Computed properties of GaAlBi2 (P3m1)

This crystal was derived from GaAlSb2 (P3m1; itself made from GaSb by substitution) by replacing Sb by Bi.

The geometry is from PBE (VASP, 520 eV cutoff) under symmetry constraints. Values from the machine-learned potential PET-OMat-S, r2SCAN (VASP) and PBEsol+D3(BJ) (GPAW) follow a separate relaxation.

Computing times, on virtual CPUs of a shared server
Method | k-points | One run
PBE (VASP) | 7×7×4 | not given
PBEsol+D3(BJ) (GPAW) | 7×7×4 | 72 s on 2 CPUs
r2SCAN (VASP) | 7×7×4 | not given
PET-OMat-S | n/a | under 1 s on 1 CPU
One run is the wall time to compute the 4-atom cell from scratch, at fixed geometry with those k-points, plus any analysis of its bands, orbitals and charges, which differs between methods.

The crystal is trigonal (P3m1). Its primitive cell in POSCAR format:
GaAlBi2
1.0
4.5478 0 0
-2.2739 3.9385 0
0 0 7.4604
Al Ga Bi
1 1 2
Direct
0.6667 0.3333 0.9992
0 0 0.5005
0 0 0.8756
0.6667 0.3333 0.3745

Formation energy (eV/atom): PBE gives 0.053, PET-OMat-S gives 0.081, r2SCAN gives 0.025, PBEsol+D3(BJ) gives 0.151
Volume per atom (Å³): PBE gives 33.41, PET-OMat-S gives 33.80, r2SCAN gives 32.41, PBEsol+D3(BJ) gives 30.67
Bulk modulus (GPa): PBE gives 37, PET-OMat-S gives 36
Highest TO phonon at Γ (cm⁻¹): PBE gives 267, PET-OMat-S gives 263, PBEsol+D3(BJ) gives 298

It has no band gap in PBE.

At 0 K, PBE finds no imaginary vibration at the zone centre. In PBE it is unstable against its elements.